Relaxed structures: ScAgTi2O6

In ScAgTi2O6, every Ti atom was replaced by V, Zr, Sn or Hf. Each began in the structure of ScAgTi2O6, and the atoms and the lattice relaxed within its symmetry.

ScAgZr2O6 (I-42m), held on the lattice of ScAgTi2O6, relaxed in PBEsol (VASP):
{"group": "I-42m", "cell": {"a": 5.232, "c": 7.787}, "sites": [["Ag", "2b", 0, 0, 0.5], ["O", "4c", 0, 0.5, 0], ["O", "8i", 0.1581, 0.1581, 0.7889], ["Sc", "2a", 0, 0, 0], ["Zr", "4d", 0, 0.5, 0.25]]}
